Relaxed structures: HgO

In HgO, one Hg atom in 16 was replaced by Au or Bi. All runs used one cell of 32 atoms, in which the atoms and the lattice relaxed.

HgO (Pnma), relaxed in r2SCAN+D3(BJ)-ATM (our DFT code):
{"group": "Pnma", "cell": {"a": 6.642, "b": 5.56, "c": 3.555}, "sites": [["Hg", "4c", 0.1145, 0.75, 0.2478], ["O", "4c", 0.1368, 0.25, 0.0799]]}

HgO (Pnma), relaxed in HSE06+D3(BJ) (our DFT code):
{"group": "Pnma", "cell": {"a": 6.603, "b": 5.56, "c": 3.548}, "sites": [["Hg", "4c", 0.1152, 0.75, 0.2464], ["O", "4c", 0.1365, 0.25, 0.0753]]}

Au substituting for Hg in HgO (Pnma), 1 in 16, spin-polarized, relaxed in r2SCAN+D3(BJ) (our DFT code):
32
Lattice="-6.6637 5.4223 0.0241 6.6637 5.4223 -0.0241 0.0261 5.4223 -7.1053" pbc="T T T"
O -0.869 14.911 -6.911
O -0.911 9.489 -6.786
Hg -0.769 6.654 -6.174
Hg 2.554 6.872 -6.178
Hg 2.554 12.106 -6.178
Hg -0.769 12.324 -6.174
O 2.428 9.489 -5.689
O -4.178 9.489 -5.609
O -2.429 6.455 -4.975
O -2.429 12.523 -4.975
Au 4.131 9.489 -4.567
Hg 0.805 4.067 -4.465
Hg -2.525 9.489 -4.457
Hg 0.801 9.489 -4.471
O 0.946 6.784 -3.821
O 0.946 12.194 -3.821
O -0.888 4.067 -3.35
O -0.88 9.489 -3.299
Hg -4.054 6.75 -2.623
Hg -0.722 6.74 -2.639
Hg 2.61 6.806 -2.647
Hg -0.722 12.239 -2.639
O 2.369 4.067 -2.071
O 2.436 9.489 -2.104
O -2.379 6.769 -1.452
O 4.285 6.787 -1.476
Hg 0.775 9.489 -0.954
Hg -2.569 4.067 -0.895
Hg 0.724 4.067 -0.871
Hg 4.071 4.067 -0.948
O 0.87 1.343 -0.246
O 0.87 6.79 -0.246

Au substituting for Hg in HgO (Pnma), 1 in 16, spin-polarized, relaxed in rVV10 (our DFT code):
32
Lattice="-6.7954 5.4725 0.0199 6.7954 5.4725 -0.0199 0.0216 5.4725 -7.2564" pbc="T T T"
O -0.894 15.049 -7.034
O -0.931 9.577 -6.918
Hg -0.79 6.737 -6.315
Hg 2.6 6.921 -6.313
Hg 2.6 12.233 -6.313
Hg -0.79 12.417 -6.315
O 2.481 9.577 -5.804
O -4.256 9.577 -5.736
O -2.481 6.525 -5.072
O -2.481 12.629 -5.072
Au 4.21 9.577 -4.657
Hg 0.82 4.104 -4.557
Hg 0.819 9.577 -4.553
Hg -2.574 9.577 -4.547
O 0.959 6.846 -3.919
O 0.959 12.308 -3.919
O -0.915 4.104 -3.418
O -0.902 9.577 -3.352
Hg -4.141 6.813 -2.686
Hg -0.743 6.801 -2.703
Hg 2.655 6.869 -2.706
Hg -0.743 12.353 -2.703
O 2.42 4.104 -2.124
O 2.481 9.577 -2.147
O -2.432 6.832 -1.478
O 4.364 6.849 -1.498
Hg 4.156 4.104 -0.964
Hg 0.787 9.577 -0.96
Hg -2.62 4.104 -0.91
Hg 0.744 4.104 -0.886
O 0.891 1.363 -0.272
O 0.891 6.845 -0.272

Au substituting for Hg in HgO (Pnma), 1 in 16, spin-polarized, relaxed in r2SCAN+D3(BJ)-ATM (our DFT code):
32
Lattice="-6.6655 5.4501 0.0217 6.6655 5.4501 -0.0217 0.0235 5.4501 -7.1381" pbc="T T T"
O -0.876 14.988 -6.953
O -0.916 9.538 -6.824
Hg -0.774 6.68 -6.203
Hg 2.55 6.915 -6.201
Hg 2.55 12.161 -6.201
Hg -0.774 12.395 -6.203
O 2.426 9.538 -5.709
O -4.181 9.538 -5.63
O -2.434 6.481 -5.006
O -2.434 12.595 -5.006
Au 4.131 9.538 -4.59
Hg 0.805 4.088 -4.485
Hg -2.526 9.538 -4.481
Hg 0.8 9.538 -4.491
O 0.949 6.821 -3.83
O 0.949 12.255 -3.83
O -0.889 4.088 -3.375
O -0.882 9.538 -3.322
Hg -0.72 6.774 -2.653
Hg 2.612 6.844 -2.657
Hg -0.72 12.301 -2.653
Hg -4.053 6.782 -2.636
O 2.365 4.088 -2.072
O 2.437 9.538 -2.105
O -2.378 6.803 -1.468
O 4.288 6.823 -1.49
Hg 4.07 4.088 -0.956
Hg 0.774 9.538 -0.957
Hg -2.571 4.088 -0.899
Hg 0.721 4.088 -0.872
O 0.87 1.348 -0.237
O 0.87 6.828 -0.237

Au substituting for Hg in HgO (Pnma), 1 in 16, spin-polarized, relaxed in HSE06+D3(BJ) (our DFT code):
32
Lattice="-6.6218 5.4447 0.0179 6.6218 5.4447 -0.0179 0.0193 5.4447 -7.1189" pbc="T T T"
O -0.87 14.973 -6.952
O -0.911 9.528 -6.817
Hg -0.773 6.664 -6.194
Hg 2.528 6.915 -6.179
Hg 2.528 12.141 -6.179
Hg -0.773 12.392 -6.194
O 2.402 9.528 -5.679
O -4.158 9.528 -5.599
O -2.42 6.462 -5.013
O -2.42 12.595 -5.013
Au 4.103 9.528 -4.578
Hg 0.801 4.084 -4.462
Hg -2.51 9.528 -4.473
Hg 0.791 9.528 -4.474
O 0.937 6.814 -3.806
O 0.937 12.242 -3.806
O -0.884 4.084 -3.374
O -0.88 9.528 -3.326
Hg -0.725 6.765 -2.653
Hg -0.725 12.291 -2.653
Hg -4.036 6.774 -2.627
Hg 2.586 6.838 -2.645
O 2.427 9.528 -2.083
O 2.353 4.084 -2.049
O -2.369 6.795 -1.482
O 4.253 6.817 -1.5
Hg 4.05 4.084 -0.957
Hg -2.546 4.084 -0.9
Hg 0.724 4.084 -0.86
Hg 0.778 9.528 -0.95
O 0.868 1.343 -0.221
O 0.868 6.824 -0.221

Bi substituting for Hg in HgO (Pnma), 1 in 16, relaxed in rVV10 (our DFT code):
32
Lattice="-6.915 5.4814 -0.2295 6.915 5.4814 0.2295 -0.2489 5.4814 -7.1834" pbc="T T T"
O -1.227 9.592 -6.924
O 5.384 9.592 -6.424
Hg -1.081 6.788 -6.308
Hg -1.081 12.396 -6.308
Hg 2.366 6.857 -6.156
Hg 2.366 12.327 -6.156
O -4.415 9.592 -5.907
O 2.144 9.592 -5.79
O -2.828 6.554 -5.138
O -2.828 12.631 -5.138
Hg -6.122 9.592 -4.697
Hg -2.793 9.592 -4.607
Hg 0.522 9.592 -4.526
Bi 4.091 9.592 -4.466
O 0.923 6.861 -3.798
O 0.923 12.324 -3.798
O -0.938 4.111 -3.361
O -1.175 9.592 -3.31
Hg -4.31 6.873 -2.753
Hg -0.833 6.865 -2.662
Hg -0.833 12.32 -2.662
Hg 2.605 6.83 -2.523
O 2.772 9.592 -2.298
O 2.492 4.111 -2.077
O -2.581 6.905 -1.516
O 4.334 6.799 -1.286
Hg -2.607 4.111 -1.083
Hg 0.774 4.111 -0.89
Hg 0.837 9.592 -0.883
Hg 4.176 4.111 -0.778
O 0.938 1.145 -0.24
O 0.938 7.077 -0.24

Bi substituting for Hg in HgO (Pnma), 1 in 16, relaxed in r2SCAN+D3(BJ)-ATM (our DFT code):
32
Lattice="-6.7778 5.4691 -0.208 6.7778 5.4691 0.208 -0.2254 5.4691 -7.0732" pbc="T T T"
O -1.197 9.571 -6.845
O 5.259 9.571 -6.317
Hg -1.043 6.754 -6.198
Hg -1.043 12.388 -6.198
Hg 2.329 6.882 -6.058
Hg 2.329 12.26 -6.058
O -4.316 9.571 -5.821
O 2.101 9.571 -5.681
O -2.756 6.51 -5.081
O -2.756 12.632 -5.081
Hg -5.974 9.571 -4.635
Hg -2.737 9.571 -4.549
Hg 0.501 9.571 -4.466
Bi 4.023 9.571 -4.403
O 0.926 6.848 -3.703
O 0.927 12.294 -3.703
O -0.879 4.102 -3.338
O -1.158 9.571 -3.283
Hg -4.202 6.857 -2.685
Hg -0.791 6.857 -2.604
Hg -0.791 12.285 -2.604
Hg 2.576 6.816 -2.477
O 2.743 9.571 -2.291
O 2.45 4.102 -2.033
O -2.507 6.893 -1.502
O 4.271 6.78 -1.294
Hg -2.552 4.102 -1.081
Hg 0.751 4.102 -0.887
Hg 0.792 9.571 -0.929
Hg 4.077 4.102 -0.755
O 0.91 1.252 -0.202
O 0.91 6.952 -0.202

Bi substituting for Hg in HgO (Pnma), 1 in 16, relaxed in HSE06+D3(BJ) (our DFT code):
32
Lattice="-6.7327 5.4588 -0.231 6.7327 5.4588 0.231 -0.249 5.4588 -7.0331" pbc="T T T"
O -1.225 9.553 -6.832
O 5.22 9.553 -6.274
Hg -1.05 6.738 -6.164
Hg -1.05 12.367 -6.164
Hg 2.299 6.881 -6.006
Hg 2.299 12.225 -6.006
O -4.306 9.553 -5.792
O 2.075 9.553 -5.646
O -2.75 6.488 -5.068
O -2.75 12.618 -5.068
Hg -5.951 9.553 -4.622
Hg -2.733 9.553 -4.541
Hg 0.489 9.553 -4.44
Bi 3.982 9.553 -4.368
O 0.906 6.837 -3.669
O 0.906 12.269 -3.669
O -0.894 4.094 -3.323
O -1.167 9.553 -3.286
Hg -4.194 6.842 -2.681
Hg -0.804 6.842 -2.595
Hg -0.804 12.264 -2.595
Hg 2.539 6.806 -2.45
O 2.685 9.553 -2.252
O 2.438 4.094 -1.996
O -2.51 6.875 -1.513
O 4.223 6.772 -1.282
Hg -2.553 4.094 -1.09
Hg 0.747 4.094 -0.875
Hg 0.777 9.553 -0.916
Hg 4.067 4.094 -0.746
O 0.918 1.271 -0.183
O 0.918 6.918 -0.183

Bi substituting for Hg in HgO (Pnma), 1 in 16, relaxed in LDA (SIESTA) (doubtful: it relaxed to a cell whose proportions differ from the given one's by over 8%):
32
Lattice="-6.7721 4.9128 0.0044 6.7721 4.9128 -0.0044 -0.0117 4.9128 -6.8166" pbc="T T T"
O -0.867 8.597 -6.29
Hg -0.826 6.171 -5.953
O 5.703 8.597 -6.027
Hg -4.226 11.042 -5.999
Hg -0.826 11.023 -5.953
Hg 2.546 11.066 -6.003
O 2.384 8.597 -5.818
O -4.167 8.597 -5.647
O -2.533 6.07 -4.538
O -2.533 11.125 -4.538
Hg -5.877 8.597 -4.274
Hg 0.786 8.597 -4.274
Bi 4.197 8.597 -4.274
Hg -2.55 8.597 -4.212
O 0.868 6.175 -4.001
O 0.868 11.02 -4.001
O -0.734 3.685 -2.807
O -0.91 8.597 -2.818
Hg -0.805 6.139 -2.533
Hg 2.541 6.118 -2.55
Hg -4.231 6.164 -2.545
Hg -0.805 11.056 -2.533
O 2.605 8.597 -2.359
O 2.479 3.685 -2.266
O 4.261 6.115 -1.131
O -2.511 6.167 -1.126
Hg 0.814 3.685 -0.879
Hg -2.542 8.597 -0.87
Hg -2.577 3.685 -0.838
Hg 0.811 8.597 -0.822
O -5.924 5.911 -0.586
O 0.848 6.371 -0.59
